Computed properties of SrSnGe (P-6m2)

SrSnGe was built from SrAlGe (P-6m2) by replacing Al by Sn.

The geometry is from PBEsol (our DFT code, 420 eV cutoff) under symmetry constraints. Values from the machine-learned potential PET-OMat-S follow a separate relaxation.

Computing times, on virtual CPUs of a shared Intel Xeon (Granite Rapids) server
Method | k-points | One run
PBEsol (our DFT code) | 11×11×9 | 20 s on 1 CPU
r2SCAN+rVV10 (VASP) | 11×11×9 | not given
PET-OMat-S | n/a | under 1 s on 1 CPU
One run is the wall time to compute the 3-atom cell from scratch, at fixed geometry with those k-points, plus any analysis of its bands, orbitals and charges, which differs between methods.

A machine-learned potential finds that this structure, once disturbed, distorts and gains at least 21 meV per atom. The plasma energy is the unscreened one, from the bands' slopes on the Fermi surface, which was sampled on a fine grid of its own, and not on the k-mesh. It is not the plasmon's energy, which is shifted by transitions between bands. Among metals that have been measured, Drude fits to optical data mostly come within 10% of such values for simple and noble metals. They are up to about 40% lower for transition metals and their compounds, and lower still for strongly correlated ones. The mean over directions is a root mean square, and can be far from the value in any one direction: here the values in the basal plane and along c differ by a factor of up to 1.5. The product ρλ of resistivity and mean free path follows from the Fermi surface alone, which was sampled on a fine grid of its own, and not on the k-mesh. It assumes one mean free path λ for all electrons, and gives neither ρ nor λ by itself. The smaller it is, the less resistivity a thin film's or wire's surfaces add. As a guide to real films it is rough: among metals that have been measured, fits to resistivity against thickness match it for some, and are larger for most, at times tenfold. The mean over directions is a harmonic one, and can be far from the value in any one direction: here the values in the basal plane and along c differ by a factor of up to 1.9.

{"space_group": "P-6m2 (No. 187)", "abc_angstrom": [4.709, 4.709, 4.455], "angles": [90, 90, 120], "sites": [["Sn", "1f", 0.6667, 0.3333, 0.5], ["Ge", "1d", 0.3333, 0.6667, 0.5], ["Sr", "1a", 0, 0, 0]]}

At 0 K, PBEsol finds it unstable against strain.

Method | Formation energy (eV/atom) | Volume per atom (Å³) | Drude plasma energy (mean over directions), in eV | Resistivity times mean free path, ρλ (mean over directions), in 10⁻¹⁶ Ω m²
PBEsol | −0.459 | 28.52 | 4.99 | 16.8
PET-OMat-S | −0.419 | 30.51 | n/a | n/a

It has no band gap in PBEsol.